Relaxed structures: IrGa2

One point defect at a time was put into IrGa2: Ga vacancy (13-fold site); Ga vacancy (12-fold site). The perfect cell has 27 atoms. Its lattice was held, and the atoms relaxed.

A neutral Ga vacancy (13-fold site) in IrGa2 (P-62m), 27-atom cell, relaxed in r2SCAN:
{"group": "Amm2", "cell": {"a": 9.191, "b": 12.287, "c": 7.094}, "sites": [["Ga", "2b", 0.5, 0, 0.7197], ["Ga", "4c", 0.1636, 0, 0.6896], ["Ga", "4c", 0.3256, 0, 0.3801], ["Ga", "4d", 0, 0.1904, 0.8062], ["Ga", "4e", 0.5, 0.1416, 0.1424], ["Ga", "8f", 0.153, 0.1315, 0.1563], ["Ga", "8f", 0.3322, 0.1867, 0.8141], ["Ir", "2a", 0, 0, 0.9683], ["Ir", "4c", 0.3302, 0, 0.001], ["Ir", "4e", 0.5, 0.165, 0.5], ["Ir", "8f", 0.1696, 0.1781, 0.504]]}

A neutral Ga vacancy (13-fold site) in IrGa2 (P-62m), 27-atom cell, relaxed in PBEsol:
{"group": "Amm2", "cell": {"a": 9.107, "b": 12.282, "c": 7.091}, "sites": [["Ga", "2b", 0.5, 0, 0.7189], ["Ga", "4c", 0.1635, 0, 0.6888], ["Ga", "4c", 0.3266, 0, 0.3802], ["Ga", "4d", 0, 0.19, 0.8075], ["Ga", "4e", 0.5, 0.1418, 0.142], ["Ga", "8f", 0.1534, 0.1319, 0.1568], ["Ga", "8f", 0.3319, 0.1871, 0.8135], ["Ir", "2a", 0, 0, 0.9688], ["Ir", "4c", 0.3299, 0, 0.0001], ["Ir", "4e", 0.5, 0.1649, 0.4997], ["Ir", "8f", 0.1689, 0.178, 0.5046]]}

A neutral Ga vacancy (12-fold site) in IrGa2 (P-62m), 27-atom cell, relaxed in r2SCAN:
{"group": "Amm2", "cell": {"a": 9.191, "b": 12.287, "c": 7.094}, "sites": [["Ga", "2b", 0.5, 0, 0.3768], ["Ga", "4c", 0.1537, 0, 0.3929], ["Ga", "4c", 0.3313, 0, 0.7213], ["Ga", "4d", 0, 0.1393, 0.1363], ["Ga", "4e", 0.5, 0.1892, 0.8159], ["Ga", "8f", 0.1558, 0.1772, 0.8], ["Ga", "8f", 0.3295, 0.1428, 0.1446], ["Ir", "2b", 0.5, 0, 0.0035], ["Ir", "4c", 0.1673, 0, 0.0042], ["Ir", "4d", 0, 0.1751, 0.4868], ["Ir", "8f", 0.3316, 0.1643, 0.5028]]}

A neutral Ga vacancy (12-fold site) in IrGa2 (P-62m), 27-atom cell, relaxed in PBEsol:
{"group": "Amm2", "cell": {"a": 9.107, "b": 12.282, "c": 7.091}, "sites": [["Ga", "2b", 0.5, 0, 0.3767], ["Ga", "4c", 0.1545, 0, 0.3933], ["Ga", "4c", 0.3318, 0, 0.7202], ["Ga", "4d", 0, 0.1401, 0.1383], ["Ga", "4e", 0.5, 0.1897, 0.8147], ["Ga", "8f", 0.1569, 0.1781, 0.8014], ["Ga", "8f", 0.3291, 0.1426, 0.1441], ["Ir", "2b", 0.5, 0, 0.0032], ["Ir", "4c", 0.1658, 0, 0.0026], ["Ir", "4d", 0, 0.1745, 0.4885], ["Ir", "8f", 0.3315, 0.1646, 0.502]]}
